Relaxed structures: Li2FeCuO4

A uniaxial stress strained Li2FeCuO4 along [001]. Positive strain is tensile. The atoms and the rest of the lattice relaxed, so that the only stress is the imposed one.

Li2FeCuO4 (I-4m2), -0.5% uniaxial strain along [001], spin-polarized, relaxed in PBEsol (VASP):
{"group": "I-4m2", "cell": {"a": 4.037, "c": 8.242}, "sites": [["Cu", "2d", 0, 0.5, 0.75], ["Fe", "2b", 0, 0, 0.5], ["Li", "2a", 0, 0, 0], ["Li", "2c", 0, 0.5, 0.25], ["O", "4e", 0, 0, 0.2775], ["O", "4f", 0, 0.5, 0.5083]]}

Li2FeCuO4 (I-4m2), -1% uniaxial strain along [001], spin-polarized, relaxed in PBEsol (VASP):
{"group": "I-4m2", "cell": {"a": 4.043, "c": 8.201}, "sites": [["Cu", "2d", 0, 0.5, 0.75], ["Fe", "2b", 0, 0, 0.5], ["Li", "2a", 0, 0, 0], ["Li", "2c", 0, 0.5, 0.25], ["O", "4e", 0, 0, 0.2766], ["O", "4f", 0, 0.5, 0.5082]]}

Li2FeCuO4 (I-4m2), -1.5% uniaxial strain along [001], spin-polarized, relaxed in PBEsol (VASP):
{"group": "I-4m2", "cell": {"a": 4.049, "c": 8.159}, "sites": [["Cu", "2d", 0, 0.5, 0.75], ["Fe", "2b", 0, 0, 0.5], ["Li", "2a", 0, 0, 0], ["Li", "2c", 0, 0.5, 0.25], ["O", "4e", 0, 0, 0.2758], ["O", "4f", 0, 0.5, 0.5079]]}

Li2FeCuO4 (I-4m2), -1.5% uniaxial strain along [001], other dimensions held, spin-polarized, relaxed in PBEsol (VASP):
{"group": "I-4m2", "cell": {"a": 4.03, "c": 8.159}, "sites": [["Cu", "2d", 0, 0.5, 0.75], ["Fe", "2b", 0, 0, 0.5], ["Li", "2a", 0, 0, 0], ["Li", "2c", 0, 0.5, 0.25], ["O", "4e", 0, 0, 0.275], ["O", "4f", 0, 0.5, 0.5079]]}
